Computed properties of Ca6HfS8 (Fm-3m)

The starting structure is a calculated one, made by putting other elements into a structure from the Materials Project or the Crystallography Open Database and relaxing it with the learned potential PET-OMat.

Method
We optimised the atoms and lattice with plane-wave r2SCAN in our DFT code, keeping the symmetry. We then ran the hybrid HSE06 (our DFT code) on the result.

Computing times, on virtual CPUs of a shared AMD EPYC server
Method | k-points | One run
r2SCAN (our DFT code) | 4×4×4 | 43 s on 1 CPU
r2SCAN+rVV10 (VASP) | 4×4×4 | not given
MVS (VASP) | 4×4×4 | not given
HISS+SOC (our DFT code) | 2×2×2 | 94 s on 4 CPUs
HSE06 (our DFT code) | 2×2×2 | 48 s on 1 CPU
One run is the wall time to compute the 15-atom cell from scratch, at fixed geometry with those k-points, plus any analysis of its bands, orbitals and charges, which differs between methods.

The formation energy's elemental references include the S8 molecule. For the thermal conductivity, force constants were fitted to randomly displaced supercells, with k-meshes of their own, for the phonons' Boltzmann equation with three-phonon, four-phonon and isotope scattering. The crystal is perfect, ordered and at its 0 K volume, and conduction and scattering by electrons are left out. With r2SCAN or PBEsol, half of about 90 measured crystals came within a fifth and nine in ten within a factor of 2, not counting the softest and most anharmonic, for which no value is given. Heat that tunnels between modes is added, by Wigner's formula. A learned potential lacks long-range dipole forces, and is typically 10 to 25% from DFT.

Properties
Property | Method and value
Band gap (eV) | r2SCAN gives 2.68, HSE06 gives 3.28
Formation energy (eV/atom) | r2SCAN gives −2.360
Volume per atom (Å³) | r2SCAN gives 24.04
Mean lattice thermal conductivity at 300 K (W/(m K)) | r2SCAN gives 5.64

In r2SCAN the gap is direct; the valence edge is mainly S p; the conduction edge is mainly Ca d and Hf d.

Stability
At 0 K, r2SCAN finds no imaginary vibration at the zone centre.

Structure
The crystal is cubic (Fm-3m). Its primitive cell in POSCAR format:
Ca6HfS8
1.0
0 5.6492 5.6492
5.6492 0 5.6492
5.6492 5.6492 0
S Ca Hf
8 6 1
Direct
0.25 0.25 0.25
0.75 0.75 0.75
0.7717 0.2283 0.2283
0.2283 0.7717 0.7717
0.2283 0.7717 0.2283
0.7717 0.2283 0.7717
0.2283 0.2283 0.7717
0.7717 0.7717 0.2283
0.5 0 0
0.5 0 0.5
0 0.5 0.5
0 0.5 0
0.5 0.5 0
0 0 0.5
0 0 0